Relaxed structures: Ti4Al2CN

A uniaxial stress strained Ti4Al2CN along [1-100]. Positive strain is tensile. The atoms and the rest of the lattice relaxed, so that the only stress is the imposed one.

Ti4Al2CN (P-3m1), -0.5% uniaxial strain along [1-100], relaxed in PBEsol (VASP):
{"group": "C2/m", "cell": {"a": 5.179, "b": 3.007, "c": 13.578, "beta": 90.0}, "sites": [["Al", "4i", 0.1679, 0.5, 0.7519], ["C", "2c", 0, 0, 0.5], ["N", "2a", 0, 0, 0], ["Ti", "4i", 0.1664, 0.5, 0.4151], ["Ti", "4i", 0.1665, 0.5, 0.0835]]}

Ti4Al2CN (P-3m1), -1% uniaxial strain along [1-100], relaxed in PBEsol (VASP):
{"group": "C2/m", "cell": {"a": 5.153, "b": 3.008, "c": 13.597, "beta": 90.0}, "sites": [["Al", "4i", 0.1691, 0.5, 0.7519], ["C", "2c", 0, 0, 0.5], ["N", "2a", 0, 0, 0], ["Ti", "4i", 0.1662, 0.5, 0.415], ["Ti", "4i", 0.1663, 0.5, 0.0836]]}

Ti4Al2CN (P-3m1), -1.5% uniaxial strain along [1-100], relaxed in PBEsol (VASP):
{"group": "C2/m", "cell": {"a": 5.127, "b": 3.01, "c": 13.616, "beta": 90.01}, "sites": [["Al", "4i", 0.1705, 0.5, 0.7518], ["C", "2c", 0, 0, 0.5], ["N", "2a", 0, 0, 0], ["Ti", "4i", 0.1659, 0.5, 0.415], ["Ti", "4i", 0.1661, 0.5, 0.0837]]}

Ti4Al2CN (P-3m1), -1.5% uniaxial strain along [1-100], other dimensions held, relaxed in PBEsol (VASP):
{"group": "C2/m", "cell": {"a": 5.127, "b": 3.005, "c": 13.558, "beta": 90.0}, "sites": [["Al", "4i", 0.1701, 0.5, 0.7518], ["C", "2c", 0, 0, 0.5], ["N", "2a", 0, 0, 0], ["Ti", "4i", 0.166, 0.5, 0.4148], ["Ti", "4i", 0.1661, 0.5, 0.0839]]}
